Relaxed structures: Ag2Au2SnSb

In Ag2Au2SnSb, every Au atom was replaced by Ni, Cu, Pd or In. Each began in the structure of Ag2Au2SnSb, and the atoms and the lattice relaxed within its symmetry.

Ag2Au2SnSb (P4mm), relaxed in LDA (VASP):
{"group": "P4mm", "cell": {"a": 4.115, "c": 6.887}, "sites": [["Ag", "2c", 0, 0.5, 0.9988], ["Au", "1a", 0, 0, 0.2879], ["Au", "1b", 0.5, 0.5, 0.7156], ["Sb", "1b", 0.5, 0.5, 0.3175], ["Sn", "1a", 0, 0, 0.6825]]}

Ag2Au2SnSb (P4mm), relaxed in r2SCAN+rVV10 (our DFT code):
{"group": "P4mm", "cell": {"a": 4.16, "c": 6.988}, "sites": [["Ag", "2c", 0, 0.5, 0.9984], ["Au", "1a", 0, 0, 0.2919], ["Au", "1b", 0.5, 0.5, 0.7123], ["Sb", "1b", 0.5, 0.5, 0.3171], ["Sn", "1a", 0, 0, 0.683]]}

Ag2Au2SnSb (P4mm), relaxed in OFR2 (VASP):
{"group": "P4mm", "cell": {"a": 4.155, "c": 6.963}, "sites": [["Ag", "2c", 0, 0.5, 0.9984], ["Au", "1a", 0, 0, 0.2907], ["Au", "1b", 0.5, 0.5, 0.7134], ["Sb", "1b", 0.5, 0.5, 0.3172], ["Sn", "1a", 0, 0, 0.6829]]}

Ag2Au2SnSb (P4mm), relaxed in HISS+SOC (our DFT code):
{"group": "P4mm", "cell": {"a": 4.164, "c": 7.029}, "sites": [["Ag", "2c", 0, 0.5, 0.9986], ["Au", "1a", 0, 0, 0.294], ["Au", "1b", 0.5, 0.5, 0.7085], ["Sb", "1b", 0.5, 0.5, 0.3194], ["Sn", "1a", 0, 0, 0.682]]}

Ni2Ag2SnSb (P4mm), relaxed in PBEsol (our DFT code):
{"group": "P4mm", "cell": {"a": 3.822, "c": 6.815}, "sites": [["Ag", "2c", 0, 0.5, 0.998], ["Ni", "1a", 0, 0, 0.2891], ["Ni", "1b", 0.5, 0.5, 0.711], ["Sb", "1b", 0.5, 0.5, 0.3419], ["Sn", "1a", 0, 0, 0.663]]}

Ni2Ag2SnSb (P4mm), relaxed in r2SCAN+rVV10 (our DFT code):
{"group": "P4mm", "cell": {"a": 3.828, "c": 6.86}, "sites": [["Ag", "2c", 0, 0.5, 0.9975], ["Ni", "1a", 0, 0, 0.2929], ["Ni", "1b", 0.5, 0.5, 0.7077], ["Sb", "1b", 0.5, 0.5, 0.3411], ["Sn", "1a", 0, 0, 0.6643]]}

Ni2Ag2SnSb (P4mm), relaxed in OFR2 (VASP):
{"group": "P4mm", "cell": {"a": 3.823, "c": 6.845}, "sites": [["Ag", "2c", 0, 0.5, 0.9975], ["Ni", "1a", 0, 0, 0.2915], ["Ni", "1b", 0.5, 0.5, 0.709], ["Sb", "1b", 0.5, 0.5, 0.3416], ["Sn", "1a", 0, 0, 0.664]]}

Ni2Ag2SnSb (P4mm), relaxed in HSE06 (our DFT code):
{"group": "P4mm", "cell": {"a": 3.837, "c": 6.943}, "sites": [["Ag", "2c", 0, 0.5, 0.9983], ["Ni", "1a", 0, 0, 0.2995], ["Ni", "1b", 0.5, 0.5, 0.7001], ["Sb", "1b", 0.5, 0.5, 0.3386], ["Sn", "1a", 0, 0, 0.6664]]}

Ni2Ag2SnSb (P4mm), relaxed in HISS+SOC (our DFT code):
{"group": "P4mm", "cell": {"a": 3.822, "c": 6.923}, "sites": [["Ag", "2c", 0, 0.5, 0.9985], ["Ni", "1a", 0, 0, 0.3017], ["Ni", "1b", 0.5, 0.5, 0.6974], ["Sb", "1b", 0.5, 0.5, 0.3373], ["Sn", "1a", 0, 0, 0.6677]]}

Ni2Ag2SnSb (P4mm), relaxed in LDA (SIESTA):
{"group": "P4mm", "cell": {"a": 3.789, "c": 6.777}, "sites": [["Ag", "2c", 0, 0.5, 0.9979], ["Ni", "1a", 0, 0, 0.2867], ["Ni", "1b", 0.5, 0.5, 0.7138], ["Sb", "1b", 0.5, 0.5, 0.3435], ["Sn", "1a", 0, 0, 0.6614]]}

Cu2Ag2SnSb (P4mm), relaxed in PBEsol (our DFT code):
{"group": "P4mm", "cell": {"a": 4.019, "c": 6.581}, "sites": [["Ag", "2c", 0, 0.5, 0.9988], ["Cu", "1a", 0, 0, 0.2816], ["Cu", "1b", 0.5, 0.5, 0.7213], ["Sb", "1b", 0.5, 0.5, 0.3265], ["Sn", "1a", 0, 0, 0.6741]]}

Cu2Ag2SnSb (P4mm), relaxed in r2SCAN+rVV10 (our DFT code):
{"group": "P4mm", "cell": {"a": 4.033, "c": 6.608}, "sites": [["Ag", "2c", 0, 0.5, 0.9983], ["Cu", "1a", 0, 0, 0.2851], ["Cu", "1b", 0.5, 0.5, 0.7182], ["Sb", "1b", 0.5, 0.5, 0.3248], ["Sn", "1a", 0, 0, 0.6764]]}

Cu2Ag2SnSb (P4mm), relaxed in OFR2 (VASP):
{"group": "P4mm", "cell": {"a": 4.033, "c": 6.579}, "sites": [["Ag", "2c", 0, 0.5, 0.9983], ["Cu", "1a", 0, 0, 0.2842], ["Cu", "1b", 0.5, 0.5, 0.7193], ["Sb", "1b", 0.5, 0.5, 0.3247], ["Sn", "1a", 0, 0, 0.6764]]}

Cu2Ag2SnSb (P4mm), relaxed in HSE06 (our DFT code):
{"group": "P4mm", "cell": {"a": 4.071, "c": 6.685}, "sites": [["Ag", "2c", 0, 0.5, 0.9996], ["Cu", "1a", 0, 0, 0.2867], ["Cu", "1b", 0.5, 0.5, 0.7155], ["Sb", "1b", 0.5, 0.5, 0.323], ["Sn", "1a", 0, 0, 0.6768]]}

Cu2Ag2SnSb (P4mm), relaxed in HISS+SOC (our DFT code):
{"group": "P4mm", "cell": {"a": 4.069, "c": 6.657}, "sites": [["Ag", "2c", 0, 0.5, 0.9997], ["Cu", "1a", 0, 0, 0.2884], ["Cu", "1b", 0.5, 0.5, 0.7133], ["Sb", "1b", 0.5, 0.5, 0.3211], ["Sn", "1a", 0, 0, 0.679]]}

Cu2Ag2SnSb (P4mm), relaxed in LDA (SIESTA):
{"group": "P4mm", "cell": {"a": 3.979, "c": 6.558}, "sites": [["Ag", "2c", 0, 0.5, 0.9986], ["Cu", "1a", 0, 0, 0.2772], ["Cu", "1b", 0.5, 0.5, 0.7262], ["Sb", "1b", 0.5, 0.5, 0.3293], ["Sn", "1a", 0, 0, 0.6711]]}

Ag2Pd2SnSb (P4mm), relaxed in PBEsol (our DFT code):
{"group": "P4mm", "cell": {"a": 3.941, "c": 7.089}, "sites": [["Ag", "2c", 0, 0.5, 0.9985], ["Pd", "1a", 0, 0, 0.2924], ["Pd", "1b", 0.5, 0.5, 0.7086], ["Sb", "1b", 0.5, 0.5, 0.3313], ["Sn", "1a", 0, 0, 0.6717]]}

Ag2Pd2SnSb (P4mm), relaxed in r2SCAN+rVV10 (our DFT code):
{"group": "P4mm", "cell": {"a": 3.957, "c": 7.114}, "sites": [["Ag", "2c", 0, 0.5, 0.9982], ["Pd", "1a", 0, 0, 0.2954], ["Pd", "1b", 0.5, 0.5, 0.7062], ["Sb", "1b", 0.5, 0.5, 0.3294], ["Sn", "1a", 0, 0, 0.6737]]}

Ag2Pd2SnSb (P4mm), relaxed in OFR2 (VASP):
{"group": "P4mm", "cell": {"a": 3.947, "c": 7.111}, "sites": [["Ag", "2c", 0, 0.5, 0.9981], ["Pd", "1a", 0, 0, 0.294], ["Pd", "1b", 0.5, 0.5, 0.7073], ["Sb", "1b", 0.5, 0.5, 0.3309], ["Sn", "1a", 0, 0, 0.6726]]}

Ag2Pd2SnSb (P4mm), relaxed in HSE06 (our DFT code):
{"group": "P4mm", "cell": {"a": 3.998, "c": 7.072}, "sites": [["Ag", "2c", 0, 0.5, 0.9993], ["Pd", "1a", 0, 0, 0.3006], ["Pd", "1b", 0.5, 0.5, 0.7001], ["Sb", "1b", 0.5, 0.5, 0.323], ["Sn", "1a", 0, 0, 0.6788]]}

Ag2Pd2SnSb (P4mm), relaxed in HISS+SOC (our DFT code):
{"group": "P4mm", "cell": {"a": 3.989, "c": 7.061}, "sites": [["Ag", "2c", 0, 0.5, 0.9993], ["Pd", "1a", 0, 0, 0.3025], ["Pd", "1b", 0.5, 0.5, 0.698], ["Sb", "1b", 0.5, 0.5, 0.3212], ["Sn", "1a", 0, 0, 0.6808]]}

Ag2Pd2SnSb (P4mm), relaxed in LDA (SIESTA):
{"group": "P4mm", "cell": {"a": 3.919, "c": 7.044}, "sites": [["Ag", "2c", 0, 0.5, 0.9985], ["Pd", "1a", 0, 0, 0.2887], ["Pd", "1b", 0.5, 0.5, 0.7129], ["Sb", "1b", 0.5, 0.5, 0.3325], ["Sn", "1a", 0, 0, 0.67]]}

In2Ag2SnSb (P4mm), relaxed in PBEsol (our DFT code):
{"group": "P4mm", "cell": {"a": 4.423, "c": 7.187}, "sites": [["Ag", "2c", 0, 0.5, 0.9982], ["In", "1a", 0, 0, 0.3058], ["In", "1b", 0.5, 0.5, 0.7038], ["Sb", "1b", 0.5, 0.5, 0.2704], ["Sn", "1a", 0, 0, 0.7247]]}

In2Ag2SnSb (P4mm), relaxed in LDA (VASP):
{"group": "P4mm", "cell": {"a": 4.386, "c": 7.08}, "sites": [["Ag", "2c", 0, 0.5, 0.9975], ["In", "1a", 0, 0, 0.3006], ["In", "1b", 0.5, 0.5, 0.7091], ["Sb", "1b", 0.5, 0.5, 0.2744], ["Sn", "1a", 0, 0, 0.722]]}

In2Ag2SnSb (P4mm), relaxed in r2SCAN+rVV10 (our DFT code):
{"group": "P4mm", "cell": {"a": 4.419, "c": 7.269}, "sites": [["Ag", "2c", 0, 0.5, 0.9963], ["In", "1a", 0, 0, 0.3131], ["In", "1b", 0.5, 0.5, 0.6982], ["Sb", "1b", 0.5, 0.5, 0.2721], ["Sn", "1a", 0, 0, 0.725]]}

In2Ag2SnSb (P4mm), relaxed in OFR2 (VASP):
{"group": "P4mm", "cell": {"a": 4.418, "c": 7.237}, "sites": [["Ag", "2c", 0, 0.5, 0.9966], ["In", "1a", 0, 0, 0.3142], ["In", "1b", 0.5, 0.5, 0.6972], ["Sb", "1b", 0.5, 0.5, 0.269], ["Sn", "1a", 0, 0, 0.7276]]}

In2Ag2SnSb (P4mm), relaxed in HSE06 (our DFT code):
{"group": "P4mm", "cell": {"a": 4.375, "c": 7.646}, "sites": [["Ag", "2c", 0, 0.5, 0.9976], ["In", "1a", 0, 0, 0.3342], ["In", "1b", 0.5, 0.5, 0.6765], ["Sb", "1b", 0.5, 0.5, 0.2616], ["Sn", "1a", 0, 0, 0.7336]]}

In2Ag2SnSb (P4mm), relaxed in HISS+SOC (our DFT code):
{"group": "P4mm", "cell": {"a": 4.36, "c": 7.607}, "sites": [["Ag", "2c", 0, 0.5, 0.997], ["In", "1a", 0, 0, 0.332], ["In", "1b", 0.5, 0.5, 0.6799], ["Sb", "1b", 0.5, 0.5, 0.2654], ["Sn", "1a", 0, 0, 0.7297]]}

Ni2Ag2SnSb (P4mm), held on the lattice of Ag2Au2SnSb, relaxed in r2SCAN (our DFT code):
{"group": "P4mm", "cell": {"a": 4.187, "c": 7.027}, "sites": [["Ag", "2c", 0, 0.5, 0.996], ["Ni", "1a", 0, 0, 0.2964], ["Ni", "1b", 0.5, 0.5, 0.7069], ["Sb", "1b", 0.5, 0.5, 0.3351], ["Sn", "1a", 0, 0, 0.6707]]}

Ni2Ag2SnSb (P4mm), held on the lattice of Ag2Au2SnSb, relaxed in PBEsol (our DFT code):
{"group": "P4mm", "cell": {"a": 4.142, "c": 6.973}, "sites": [["Ag", "2c", 0, 0.5, 0.9976], ["Ni", "1a", 0, 0, 0.2874], ["Ni", "1b", 0.5, 0.5, 0.7138], ["Sb", "1b", 0.5, 0.5, 0.3371], ["Sn", "1a", 0, 0, 0.6677]]}

Ni2Ag2SnSb (P4mm), held on the lattice of Ag2Au2SnSb, relaxed in r2SCAN+rVV10 (our DFT code):
{"group": "P4mm", "cell": {"a": 4.16, "c": 6.989}, "sites": [["Ag", "2c", 0, 0.5, 0.9963], ["Ni", "1a", 0, 0, 0.2948], ["Ni", "1b", 0.5, 0.5, 0.7081], ["Sb", "1b", 0.5, 0.5, 0.3348], ["Sn", "1a", 0, 0, 0.6709]]}

Ni2Ag2SnSb (P4mm), held on the lattice of Ag2Au2SnSb, relaxed in OFR2 (VASP):
{"group": "P4mm", "cell": {"a": 4.154, "c": 6.967}, "sites": [["Ag", "2c", 0, 0.5, 0.9962], ["Ni", "1a", 0, 0, 0.2924], ["Ni", "1b", 0.5, 0.5, 0.7106], ["Sb", "1b", 0.5, 0.5, 0.3358], ["Sn", "1a", 0, 0, 0.6699]]}

Ni2Ag2SnSb (P4mm), held on the lattice of Ag2Au2SnSb, relaxed in HSE06 (our DFT code):
{"group": "P4mm", "cell": {"a": 4.186, "c": 7.05}, "sites": [["Ag", "2c", 0, 0.5, 0.9981], ["Ni", "1a", 0, 0, 0.3036], ["Ni", "1b", 0.5, 0.5, 0.6972], ["Sb", "1b", 0.5, 0.5, 0.3332], ["Sn", "1a", 0, 0, 0.671]]}

Ni2Ag2SnSb (P4mm), held on the lattice of Ag2Au2SnSb, relaxed in HISS+SOC (our DFT code):
{"group": "P4mm", "cell": {"a": 4.165, "c": 7.029}, "sites": [["Ag", "2c", 0, 0.5, 0.9987], ["Ni", "1a", 0, 0, 0.3062], ["Ni", "1b", 0.5, 0.5, 0.6937], ["Sb", "1b", 0.5, 0.5, 0.3321], ["Sn", "1a", 0, 0, 0.6717]]}

Ni2Ag2SnSb (P4mm), held on the lattice of Ag2Au2SnSb, relaxed in LDA (SIESTA):
{"group": "P4mm", "cell": {"a": 4.11, "c": 6.967}, "sites": [["Ag", "2c", 0, 0.5, 0.9973], ["Ni", "1a", 0, 0, 0.2812], ["Ni", "1b", 0.5, 0.5, 0.7214], ["Sb", "1b", 0.5, 0.5, 0.3389], ["Sn", "1a", 0, 0, 0.665]]}
